Relaxed structures: YScAl2N4

In YScAl2N4, every Y atom was replaced by Ga or In. Each began in the structure of YScAl2N4, and the atoms and the lattice relaxed within its symmetry.

YScAl2N4 (R-3m), relaxed in PBE (VASP):
{"group": "R-3m", "cell": {"a": 3.138, "c": 30.31}, "sites": [["Al", "6c", 0, 0, 0.2475], ["N", "6c", 0, 0, 0.1233], ["N", "6c", 0, 0, 0.3822], ["Sc", "3b", 0, 0, 0.5], ["Y", "3a", 0, 0, 0]]}

GaScAl2N4 (R-3m), relaxed in PBE (VASP):
{"group": "R-3m", "cell": {"a": 3.005, "c": 29.332}, "sites": [["Al", "6c", 0, 0, 0.2513], ["Ga", "3a", 0, 0, 0], ["N", "6c", 0, 0, 0.1207], ["N", "6c", 0, 0, 0.3762], ["Sc", "3b", 0, 0, 0.5]]}

InScAl2N4 (R-3m), held on the lattice of YScAl2N4, relaxed in PBEsol (Quantum ESPRESSO):
{"group": "R-3m", "cell": {"a": 3.113, "c": 30.038}, "sites": [["Al", "6c", 0, 0, 0.2481], ["In", "3a", 0, 0, 0], ["N", "6c", 0, 0, 0.1231], ["N", "6c", 0, 0, 0.3814], ["Sc", "3b", 0, 0, 0.5]]}

InScAl2N4 (R-3m), held on the lattice of YScAl2N4, relaxed in PBE (VASP):
{"group": "R-3m", "cell": {"a": 3.138, "c": 30.31}, "sites": [["Al", "6c", 0, 0, 0.2481], ["In", "3a", 0, 0, 0], ["N", "6c", 0, 0, 0.1229], ["N", "6c", 0, 0, 0.3818], ["Sc", "3b", 0, 0, 0.5]]}
